Relaxed structures: YS

One point defect at a time was put into YS: S vacancy; Y vacancy; N interstitial. The perfect cell has 32 atoms. Its lattice was held, and the atoms relaxed.

A neutral S vacancy in YS (Fm-3m), 32-atom cell, relaxed in PBE:
{"group": "Im-3m", "cell": {"a": 11.059}, "sites": [["S", "6b", 0, 0, 0.5], ["S", "24h", 0, 0.2498, 0.2498], ["Y", "8c", 0.25, 0.25, 0.25], ["Y", "12d", 0, 0.25, 0.5], ["Y", "12e", 0, 0, 0.2514]]}

A neutral Y vacancy in YS (Fm-3m), 32-atom cell, relaxed in PBE:
{"group": "Im-3m", "cell": {"a": 11.059}, "sites": [["S", "8c", 0.25, 0.25, 0.25], ["S", "12d", 0, 0.25, 0.5], ["S", "12e", 0, 0, 0.2486], ["Y", "6b", 0, 0, 0.5], ["Y", "24h", 0, 0.2498, 0.2498]]}

A neutral N interstitial in YS (Fm-3m), 32-atom cell, relaxed in PBE:
{"group": "I-43m", "cell": {"a": 11.059}, "sites": [["N", "2a", 0, 0, 0], ["S", "8c", 0.144, 0.144, 0.144], ["S", "24g", 0.1221, 0.1221, 0.6342], ["Y", "8c", 0.1138, 0.1138, 0.8862], ["Y", "24g", 0.1144, 0.3734, 0.6266]]}
